LiScTe4 (P21/c)

The starting structure is that of MgO2 (Pa-3), with Mg replaced by equal parts of Li and Sc and O replaced by Te in one ordered arrangement.

Method
Structure relaxed by PBEsol in the program VASP. Relaxed separately: the machine-learned potential PET-OMAD-S.

Computing times, on virtual CPUs of a shared server
Method | k-points | One run
PBEsol (VASP) | 4×4×4 | 5.4 min on 1 CPU
PET-OMAD-S | n/a | under 1 s on 1 CPU
One run is the wall time to compute the 12-atom cell from scratch, at fixed geometry with those k-points, plus any analysis of its bands, orbitals and charges, which differs between methods.

Structure
data_LiScTe4
_symmetry_space_group_name_H-M 'P21/c'
_symmetry_Int_Tables_number 14
_cell_length_a 6.922
_cell_length_b 6.97
_cell_length_c 6.957
_cell_angle_alpha 90
_cell_angle_beta 90.38
_cell_angle_gamma 90
loop_
_atom_site_label
_atom_site_fract_x
_atom_site_fract_y
_atom_site_fract_z
Li1 0.5 0 0.5
Sc1 0 0 0
Te1 0.1194 0.6167 0.1138
Te2 0.3841 0.1112 0.1177

Li has 6 Te at 2.87 to 2.94 Å; Sc has 6 Te at 2.88 to 2.93 Å.

Stability
At 0 K, PBEsol finds no imaginary vibration at the zone centre.

Properties
Property | PBEsol | PET-OMAD-S
Formation energy (eV/atom) | −0.715 | −0.715
Volume per atom (Å³) | 27.97 | 27.94
Bulk modulus (GPa) | 35 | 33
Highest TO phonon at Γ (cm⁻¹) | 289 | 287

It has no band gap in PBEsol.